Trigonal Y2H6P3F3 from first principles

This crystal was built from Y2H6N3F3 (P3; itself made from LaH3O3 by substitution) by replacing N by P.

How was it computed?
PBE: plane-wave DFT (our DFT code), gave the structure
HSE06@PBE: hybrid DFT (GPAW), at the PBE geometry
PET-MAD-S 1.6: machine-learned potential, relaxed for itself
GLLB-SC: DFT with a model potential (GPAW), at the PBE geometry

Computing times, on virtual CPUs of a shared Intel Xeon (Granite Rapids) server
Method | k-points | One run
PBE (our DFT code) | 5×5×5 | not given
GLLB-SC (GPAW) | 5×5×5 | 3.9 min on 2 CPUs
HSE06@PBE (GPAW) | 3×3×3 | 3 min on 4 CPUs
PET-MAD-S 1.6 | n/a | under 1 s on 1 CPU
One run is the wall time to compute the 14-atom cell from scratch, at fixed geometry with those k-points, plus any analysis of its bands, orbitals and charges, which differs between methods.

The formation energy's elemental references include orthorhombic P. In PBE, the conduction edge lies off the points of symmetry and was only roughly located, which at times puts the electron mass 10% or more off.

Where are the atoms?
Trigonal, P321 (No. 150), with a = 6.725 Å, c = 5.977 Å
H 6g (0.2705, 0.1183, 0.369)
P 3f (0, 0.3563, 1/2)
F 3e (0, 0.5330, 0)
Y 2d (1/3, 2/3, 0.179)

Y has 3 F at 2.23 Å.

What is known of its stability?
At 0 K, PBE finds no imaginary vibration at the zone centre.

What does the calculation predict?
Property | Method and value
Band gap (eV) | PBE gives 3.15, HSE06@PBE gives 4.24, GLLB-SC gives 5.53
Formation energy (eV/atom) | PBE gives −1.315, PET-MAD-S 1.6 gives −1.411
Volume per atom (Å³) | PBE gives 16.72, PET-MAD-S 1.6 gives 16.24
Mean static permittivity | PBE gives 6.4
Bulk modulus (GPa) | PBE gives 34, PET-MAD-S 1.6 gives 37
Harmonic-mean electron mass (m_e) | PBE gives 1.675, GLLB-SC gives 1.783
Long-wavelength refractive index | PBE gives 1.84
Shear modulus (GPa) | PBE gives 15, PET-MAD-S 1.6 gives 14
Debye temperature from elasticity (K) | PBE gives 331, PET-MAD-S 1.6 gives 316

In PBE the gap is nearly direct; the conduction edge is mainly Y d.